Relaxed structures: Pt2SSe3

In a sheet of Pt2SSe3, a fraction x of the Pt atoms was replaced by Sn. Every composition used one cell of 12 atoms with 4 of these sites, and the atoms and the in-plane lattice relaxed.

A sheet of Pt2SSe3, relaxed in LDA (SIESTA):
12
Lattice="3.6223 6.2797 0 -7.2447 0 0 0 0 15.6643" pbc="T T F"
Se -3.622 2.089 6.52
Se 0 2.089 6.52
Se -1.811 5.235 6.452
Se 1.811 5.235 6.452
Pt -3.622 6.25 7.849
Pt 0 6.25 7.849
Pt -1.811 3.169 7.864
Pt 1.811 3.169 7.864
S -3.622 4.196 9.04
S 0 4.196 9.04
Se -5.434 1.04 9.228
Se -1.811 1.04 9.228

A sheet of SnPt3S2Se6, relaxed in r2SCAN (VASP):
12
Lattice="3.691 6.3894 0 -7.3821 0 0 0 0 15.75" pbc="T T F"
Se -1.949 5.269 6.441
Se 1.949 5.269 6.441
Se -3.691 2.255 6.489
Se 0 2.121 6.594
Pt -1.847 3.214 7.882
Pt 1.847 3.214 7.882
Pt -3.691 6.367 7.88
Sn 0 6.365 7.919
S -3.691 4.264 9.062
S 0 4.13 9.158
Se -5.654 1.13 9.315
Se -1.728 1.13 9.315

A sheet of SnPt3S2Se6, relaxed in PBEsol (VASP):
12
Lattice="3.6793 6.3716 0 -7.3585 0 0 0 0 15.75" pbc="T T F"
Se -1.954 5.247 6.45
Se 1.954 5.247 6.45
Se -3.679 2.261 6.499
Se 0 2.114 6.613
Pt -1.841 3.206 7.884
Pt 1.841 3.206 7.884
Pt -3.679 6.347 7.881
Sn 0 6.348 7.918
S -3.679 4.252 9.041
S 0 4.105 9.145
Se -5.649 1.134 9.306
Se -1.71 1.134 9.306

A sheet of SnPt3S2Se6, relaxed in LDA (SIESTA):
12
Lattice="3.6573 6.3353 0 -7.3147 0 0 0 0 15.75" pbc="T T F"
Se -1.931 5.224 6.421
Se 1.931 5.224 6.421
Se -3.657 2.234 6.469
Se 0 2.103 6.568
Pt -1.83 3.194 7.893
Pt 1.83 3.194 7.893
Pt -3.657 6.306 7.887
Sn 0 6.317 7.919
S -3.657 4.23 9.059
S 0 4.081 9.158
Se -5.605 1.121 9.344
Se -1.71 1.121 9.344

A sheet of SnPtSSe3, relaxed in r2SCAN (VASP):
12
Lattice="3.7291 6.4365 0 -7.4583 0 0 0 0 15.7678" pbc="T T F"
Se -1.865 5.244 6.365
Se 1.865 5.244 6.365
Se -3.729 2.268 6.511
Se 0 2.268 6.511
Pt -1.865 3.234 7.884
Pt 1.865 3.234 7.884
Sn -3.729 6.41 7.92
Sn 0 6.41 7.92
S -3.729 4.159 9.145
S 0 4.159 9.145
Se -5.594 1.213 9.416
Se -1.865 1.213 9.416

A sheet of SnPtSSe3, relaxed in PBEsol (VASP):
12
Lattice="3.7113 6.408 0 -7.4227 0 0 0 0 15.7678" pbc="T T F"
Se -1.856 5.208 6.364
Se 1.856 5.208 6.364
Se -3.711 2.269 6.52
Se 0 2.269 6.52
Pt -1.856 3.221 7.887
Pt 1.856 3.221 7.887
Sn -3.711 6.382 7.92
Sn 0 6.382 7.92
S -3.711 4.126 9.134
S 0 4.126 9.134
Se -5.567 1.222 9.418
Se -1.856 1.222 9.418

A sheet of SnPtSSe3, relaxed in LDA (SIESTA):
12
Lattice="3.6935 6.3896 0 -7.387 0 0 0 0 15.7678" pbc="T T F"
Se -1.847 5.204 6.351
Se 1.847 5.204 6.351
Se -3.694 2.249 6.488
Se 0 2.249 6.488
Pt -1.847 3.217 7.893
Pt 1.847 3.217 7.893
Sn -3.694 6.369 7.923
Sn 0 6.369 7.923
S -3.694 4.112 9.145
S 0 4.112 9.145
Se -5.54 1.212 9.442
Se -1.847 1.212 9.442

A sheet of Sn3PtS2Se6, relaxed in r2SCAN (VASP):
12
Lattice="3.7612 6.509 0 -7.5224 0 0 0 0 15.7856" pbc="T T F"
Se -1.881 5.42 6.302
Se -3.878 2.233 6.426
Se 0.117 2.233 6.426
Se 1.881 5.306 6.392
Sn -1.881 3.268 7.927
Pt 1.881 3.271 7.887
Sn -3.762 6.489 7.915
Sn 0.001 6.489 7.915
S -3.891 4.273 9.238
S 0.13 4.273 9.238
Se -5.642 1.227 9.394
Se -1.881 1.081 9.529

A sheet of Sn3PtS2Se6, relaxed in PBEsol (VASP):
12
Lattice="3.7383 6.4704 0 -7.4767 0 0 0 0 15.7856" pbc="T T F"
Se -1.869 5.387 6.289
Se -3.863 2.225 6.425
Se 0.125 2.225 6.425
Se 1.869 5.262 6.39
Sn -1.869 3.248 7.928
Pt 1.869 3.254 7.889
Sn -3.739 6.452 7.915
Sn 0.001 6.452 7.915
S -3.881 4.24 9.238
S 0.143 4.24 9.238
Se -5.607 1.233 9.395
Se -1.869 1.074 9.543

A sheet of Sn3PtS2Se6, relaxed in LDA (SIESTA):
12
Lattice="3.7316 6.4574 0 -7.4632 0 0 0 0 15.7856" pbc="T T F"
Se -1.866 5.379 6.284
Se -3.845 2.217 6.409
Se 0.113 2.217 6.409
Se 1.866 5.26 6.372
Sn -1.866 3.243 7.93
Pt 1.866 3.251 7.892
Sn -3.733 6.441 7.915
Sn 0.001 6.441 7.915
S -3.884 4.231 9.247
S 0.152 4.231 9.247
Se -5.597 1.221 9.417
Se -1.866 1.072 9.553

A sheet of Sn2SSe3, relaxed in LDA (SIESTA):
12
Lattice="3.7665 6.5172 0 -7.5331 0 0 0 0 15.8035" pbc="T T F"
Se -3.767 2.17 6.317
Se 0 2.17 6.317
Se -1.883 5.432 6.303
Se 1.883 5.432 6.303
Sn -1.883 3.272 7.919
Sn 1.883 3.272 7.919
Sn -3.767 6.503 7.914
Sn 0 6.503 7.914
S -3.767 4.351 9.365
S 0 4.351 9.365
Se -5.65 1.082 9.529
Se -1.883 1.082 9.529
